Crystal record: Au6Sn2BiSb3 (Amm2)

This crystal was modelled from Au3SnSb2 (I4/mmm) by replacing 25% of the Sb by Bi in an ordered pattern.

Method
We optimised the atoms and lattice with plane-wave r2SCAN, keeping the symmetry. For comparison we relaxed it with PBEsol and the machine-learned potential MACE-MPA-0.

Computing times, on virtual CPUs of a shared AMD EPYC server
Method | k-points | One run
r2SCAN | 5×5×5 | 2.2 min on 1 CPU
PBEsol | 5×5×5 | 84 s on 1 CPU
MACE-MPA-0 | n/a | under 1 s on 1 CPU
One run is the wall time to compute the 12-atom cell from scratch, at fixed geometry with those k-points, plus any analysis of its bands, orbitals and charges, which differs between methods.

The density of states is a broadened average over interpolated bands, and can be 20% or more from the value at the Fermi level itself.

Structure
The crystal is orthorhombic (Amm2). Its primitive cell in fractional coordinates:
a, b, c = 5.724, 5.727, 9.11 Å; α, β, γ = 90°, 108.31°, 90°
Sn 0.4938 0 0.9877
Sn 0.9963 0.5 0.9926
Bi 0.8416 0 0.6833
Sb 0.3423 0.5 0.6845
Sb 0.6622 0.5 0.3244
Sb 0.1647 0 0.3294
Au 0.0062 0 0.0123
Au 0.5024 0.5 0.0048
Au 0.6638 0 0.3276
Au 0.169 0.5 0.3381
Au 0.8288 0.5 0.6577
Au 0.3287 0 0.6575

Properties
Method | Formation energy (eV/atom) | Volume per atom (Å³) | Bulk modulus (GPa) | Density of states within 0.4 eV of E_F (states/eV per atom)
r2SCAN | −0.034 | 23.63 | n/a | 0.44
PBEsol | −0.070 | 23.04 | 89 | 0.45
MACE-MPA-0 | −0.081 | 24.46 | 66 | n/a

It has no band gap in r2SCAN.

Stability
At 0 K, r2SCAN finds no imaginary vibration at the zone centre.